Crystal record: Rh2AgGe (P4/mmm)

Rh2AgGe was derived from Rh2CuGe (P4/mmm) by replacing Cu by Ag.

Our DFT code relaxed the cell in r2SCAN, with our DFT code's soft PAW datasets, plane waves to 500 eV, Gaussian smearing of 0.1 eV. A copy was also relaxed with the hybrid HSE06 (our DFT code), PBEsol (our DFT code) and the machine-learned potential PET-OMat-S.

Computing times, on virtual CPUs of a shared AMD EPYC server
Method | k-points | One run
r2SCAN (our DFT code) | 8×8×12 | 30 s on 1 CPU
r2SCAN (VASP) | 8×8×12 | not given
PBEsol (our DFT code) | 8×8×12 | 22 s on 1 CPU
MS-B86bl (VASP) | 8×8×12 | not given
r2SCAN+rVV10 (our DFT code) | 8×8×12 | 21 s on 1 CPU
HSE06 (our DFT code) | 7×7×10 | 62 s on 4 CPUs
PET-OMat-S | n/a | under 1 s on 1 CPU
PBEsol+DMFT (w2dynamics) | 20×14×14 | not given
One run is the wall time to compute the 4-atom cell from scratch, at fixed geometry with those k-points, plus any analysis of its bands, orbitals and charges, which differs between methods. DMFT's k-points and times are for primitive cells, which can have fewer atoms, and one run covers its bands and all the iterations of its loop.

A machine-learned potential finds that this structure, once disturbed, distorts and gains at least 33 meV per atom. HSE06 tends to make a metal's bands too wide and its moments too large, so a GGA is often nearer to measurement. The density of states is a broadened average over interpolated bands, and can be 20% or more from the value at the Fermi level itself.

Property | r2SCAN | HSE06 | PBEsol | PET-OMat-S
Formation energy (eV/atom) | −0.074 | −0.192 | −0.110 | −0.088
Volume per atom (Å³) | 14.60 | 14.48 | 14.35 | 15.00
Bulk modulus (GPa) | n/a | n/a | 205 | 172
Density of states at E_F (states/eV per atom) | 0.63 | 0.40 | 0.65 | n/a
Shear modulus (GPa) | n/a | n/a | 48 | 45
Debye temperature from elasticity (K) | n/a | n/a | 287 | 281
Highest phonon at Γ (cm⁻¹) | 266 | 274 | 272 | 252

It has no band gap in r2SCAN, and the states at the Fermi level are mainly Rh d. It has none in HSE06 either. Dynamical mean-field theory (PBEsol+DMFT in w2dynamics; U = 4.5 eV and J = 0.67 eV on Rh d) describes the paramagnet at 600 K. Such results depend on U and J. The paramagnet is a Fermi liquid. It has a mass enhancement of 1.2 and no large unscreened d moment.

At 0 K, r2SCAN finds no imaginary vibration at the zone centre, though PET-OMat-S finds it unstable, with imaginary vibration in a supercell of 64 atoms (down to 104i cm⁻¹).

data_Rh2AgGe
_symmetry_space_group_name_H-M 'P4/mmm'
_symmetry_Int_Tables_number 123
_cell_length_a 4.402
_cell_length_b 4.402
_cell_length_c 3.013
_cell_angle_alpha 90
_cell_angle_beta 90
_cell_angle_gamma 90
loop_
_atom_site_label
_atom_site_fract_x
_atom_site_fract_y
_atom_site_fract_z
Ag1 0 0 0
Ge1 0.5 0.5 0
Rh1 0 0.5 0.5